Relaxed structures: WPt2Ni

In WPt2Ni, every Pt atom was replaced by Cu or Ag. Each began in the structure of WPt2Ni, and the atoms and the lattice relaxed within its symmetry.

WPt2Ni (Pmmm), relaxed in PBEsol (our DFT code):
{"group": "Pmmm", "cell": {"a": 2.72, "b": 3.854, "c": 5.324}, "sites": [["Ni", "1c", 0, 0, 0.5], ["Pt", "2t", 0.5, 0.5, 0.2535], ["W", "1a", 0, 0, 0]]}

WPt2Ni (Pmmm), relaxed in LDA (VASP):
{"group": "Pmmm", "cell": {"a": 2.71, "b": 3.836, "c": 5.297}, "sites": [["Ni", "1c", 0, 0, 0.5], ["Pt", "2t", 0.5, 0.5, 0.2541], ["W", "1a", 0, 0, 0]]}

WPt2Ni (Pmmm), relaxed in SOGGA (VASP):
{"group": "Pmmm", "cell": {"a": 2.711, "b": 3.843, "c": 5.307}, "sites": [["Ni", "1c", 0, 0, 0.5], ["Pt", "2t", 0.5, 0.5, 0.2537], ["W", "1a", 0, 0, 0]]}

WPt2Ni (Pmmm), relaxed in HSE06 (our DFT code):
{"group": "Pmmm", "cell": {"a": 2.73, "b": 3.851, "c": 5.327}, "sites": [["Ni", "1c", 0, 0, 0.5], ["Pt", "2t", 0.5, 0.5, 0.2533], ["W", "1a", 0, 0, 0]]}

WPt2Ni (Pmmm), relaxed in HSEsol+SOC (our DFT code):
{"group": "Pmmm", "cell": {"a": 2.71, "b": 3.824, "c": 5.284}, "sites": [["Ni", "1c", 0, 0, 0.5], ["Pt", "2t", 0.5, 0.5, 0.2541], ["W", "1a", 0, 0, 0]]}

WCu2Ni (Pmmm), relaxed in PBEsol (our DFT code):
{"group": "Pmmm", "cell": {"a": 2.559, "b": 3.653, "c": 5.228}, "sites": [["Cu", "2t", 0.5, 0.5, 0.2663], ["Ni", "1c", 0, 0, 0.5], ["W", "1a", 0, 0, 0]]}

WCu2Ni (Pmmm), relaxed in LDA (VASP):
{"group": "Pmmm", "cell": {"a": 2.547, "b": 3.587, "c": 5.223}, "sites": [["Cu", "2t", 0.5, 0.5, 0.2693], ["Ni", "1c", 0, 0, 0.5], ["W", "1a", 0, 0, 0]]}

WCu2Ni (Pmmm), relaxed in SOGGA (VASP):
{"group": "Pmmm", "cell": {"a": 2.559, "b": 3.636, "c": 5.221}, "sites": [["Cu", "2t", 0.5, 0.5, 0.2668], ["Ni", "1c", 0, 0, 0.5], ["W", "1a", 0, 0, 0]]}

WCu2Ni (Pmmm), relaxed in HSE06 (our DFT code):
{"group": "Pmmm", "cell": {"a": 2.535, "b": 3.825, "c": 5.161}, "sites": [["Cu", "2t", 0.5, 0.5, 0.2603], ["Ni", "1c", 0, 0, 0.5], ["W", "1a", 0, 0, 0]]}

WCu2Ni (Pmmm), relaxed in HSEsol+SOC (our DFT code):
{"group": "Pmmm", "cell": {"a": 2.543, "b": 3.7, "c": 5.165}, "sites": [["Cu", "2t", 0.5, 0.5, 0.2647], ["Ni", "1c", 0, 0, 0.5], ["W", "1a", 0, 0, 0]]}

WAg2Ni (Pmmm), unstable to distortion according to a learned potential, relaxed in PBEsol (our DFT code):
{"group": "Pmmm", "cell": {"a": 2.654, "b": 4.226, "c": 5.257}, "sites": [["Ag", "2t", 0.5, 0.5, 0.2534], ["Ni", "1c", 0, 0, 0.5], ["W", "1a", 0, 0, 0]]}

WAg2Ni (Pmmm), unstable to distortion according to a learned potential, relaxed in LDA (VASP):
{"group": "Pmmm", "cell": {"a": 2.636, "b": 4.19, "c": 5.207}, "sites": [["Ag", "2t", 0.5, 0.5, 0.2539], ["Ni", "1c", 0, 0, 0.5], ["W", "1a", 0, 0, 0]]}

WAg2Ni (Pmmm), unstable to distortion according to a learned potential, relaxed in SOGGA (VASP):
{"group": "Pmmm", "cell": {"a": 2.648, "b": 4.199, "c": 5.247}, "sites": [["Ag", "2t", 0.5, 0.5, 0.2537], ["Ni", "1c", 0, 0, 0.5], ["W", "1a", 0, 0, 0]]}

WAg2Ni (Pmmm), unstable to distortion according to a learned potential, relaxed in HSE06 (our DFT code):
{"group": "Pmmm", "cell": {"a": 2.659, "b": 4.345, "c": 5.231}, "sites": [["Ag", "2t", 0.5, 0.5, 0.2524], ["Ni", "1c", 0, 0, 0.5], ["W", "1a", 0, 0, 0]]}

WAg2Ni (Pmmm), unstable to distortion according to a learned potential, relaxed in HSEsol+SOC (our DFT code):
{"group": "Pmmm", "cell": {"a": 2.644, "b": 4.269, "c": 5.2}, "sites": [["Ag", "2t", 0.5, 0.5, 0.2532], ["Ni", "1c", 0, 0, 0.5], ["W", "1a", 0, 0, 0]]}

WCu2Ni (Pmmm), held on the lattice of WPt2Ni, relaxed in r2SCAN (our DFT code):
{"group": "Pmmm", "cell": {"a": 2.731, "b": 3.874, "c": 5.343}, "sites": [["Cu", "2t", 0.5, 0.5, 0.257], ["Ni", "1c", 0, 0, 0.5], ["W", "1a", 0, 0, 0]]}

WCu2Ni (Pmmm), held on the lattice of WPt2Ni, relaxed in PBEsol (our DFT code):
{"group": "Pmmm", "cell": {"a": 2.72, "b": 3.854, "c": 5.324}, "sites": [["Cu", "2t", 0.5, 0.5, 0.2573], ["Ni", "1c", 0, 0, 0.5], ["W", "1a", 0, 0, 0]]}

WCu2Ni (Pmmm), held on the lattice of WPt2Ni, relaxed in LDA (VASP):
{"group": "Pmmm", "cell": {"a": 2.71, "b": 3.836, "c": 5.297}, "sites": [["Cu", "2t", 0.5, 0.5, 0.2589], ["Ni", "1c", 0, 0, 0.5], ["W", "1a", 0, 0, 0]]}

WCu2Ni (Pmmm), held on the lattice of WPt2Ni, relaxed in SOGGA (VASP):
{"group": "Pmmm", "cell": {"a": 2.711, "b": 3.843, "c": 5.307}, "sites": [["Cu", "2t", 0.5, 0.5, 0.2578], ["Ni", "1c", 0, 0, 0.5], ["W", "1a", 0, 0, 0]]}

WCu2Ni (Pmmm), held on the lattice of WPt2Ni, relaxed in HSE06 (our DFT code):
{"group": "Pmmm", "cell": {"a": 2.73, "b": 3.851, "c": 5.327}, "sites": [["Cu", "2t", 0.5, 0.5, 0.2572], ["Ni", "1c", 0, 0, 0.5], ["W", "1a", 0, 0, 0]]}

WCu2Ni (Pmmm), held on the lattice of WPt2Ni, relaxed in HSEsol+SOC (our DFT code):
{"group": "Pmmm", "cell": {"a": 2.71, "b": 3.824, "c": 5.285}, "sites": [["Cu", "2t", 0.5, 0.5, 0.2593], ["Ni", "1c", 0, 0, 0.5], ["W", "1a", 0, 0, 0]]}
